Crystal record: TeP2O6F2 (P-3)

The starting structure is a calculated one from the Alexandria database (agm004579413).

How was it computed?
HSE06+D3: hybrid DFT (VASP), gave the structure
r2SCAN+D3(BJ): meta-GGA DFT (VASP), relaxed for itself
SevenNet-l3i5+D3(BJ): machine-learned potential, relaxed for itself
r2SCAN+rVV10: meta-GGA DFT (VASP), at the HSE06+D3 geometry

Computing times, on virtual CPUs of a shared Intel Xeon server
Method | k-points | One run
HSE06+D3 (VASP) | 4×4×3 | 4.6 min on 16 CPUs
r2SCAN+D3(BJ) (VASP) | 6×6×4 | 3.2 min on 2 CPUs
r2SCAN+rVV10 (VASP) | 6×6×4 | 12 min on 1 CPU
HSE12s (VASP) | 4×4×2 | 2.2 min on 8 CPUs
SevenNet-l3i5+D3(BJ) | n/a | under 1 s on 1 CPU
One run is the wall time to compute the 11-atom cell from scratch, at fixed geometry with those k-points, plus any analysis of its bands, orbitals and charges, which differs between methods. Semilocal runs correct the energies, forces and stresses of HSE06+D3 (VASP) for a coarse k-mesh, and a single run's time leaves them out.

Spin-orbit coupling is left out of the properties listed below, though the crystal holds Te. The formation energy's elemental references include orthorhombic P. HSE06+D3 (VASP): In tests on layered crystals, this functional mostly had a layer's own lattice within 1%, but put the layers 2 to 3% too far apart. The HSE06+D3 k-mesh is coarse, which can put its gap about 0.05 eV off.

Where are the atoms?
Trigonal, P-3 (No. 147), with a = 5.212 Å, c = 6.812 Å
O 6g (0.0811, 0.3663, 0.182)
F 2d (1/3, 2/3, 0.468)
P 2d (1/3, 2/3, 0.242)
Te 1a (0, 0, 0)

Te has 6 O at 2.13 Å; P has 1 F at 1.54 and 3 O at 1.51 Å.

What is known of its stability?
At 0 K, SevenNet-l3i5+D3(BJ) finds it unstable, with imaginary vibration at the zone centre (down to 43i cm⁻¹).

What does the calculation predict?
Band gap (eV): HSE06+D3 gives 5.13, r2SCAN+D3(BJ) gives 4.28, r2SCAN+rVV10 gives 4.29
Formation energy (eV/atom): r2SCAN+D3(BJ) gives −2.124, SevenNet-l3i5+D3(BJ) gives −1.978
Volume per atom (Å³): HSE06+D3 gives 14.57, r2SCAN+D3(BJ) gives 14.03, SevenNet-l3i5+D3(BJ) gives 14.37
Bulk modulus (GPa): SevenNet-l3i5+D3(BJ) gives 23
Harmonic-mean electron mass (m_e): r2SCAN+D3(BJ) gives 1.179, r2SCAN+rVV10 gives 1.135
Harmonic-mean hole mass (m_e): r2SCAN+D3(BJ) gives 2.87, r2SCAN+rVV10 gives 2.85

In HSE06+D3 the gap is direct.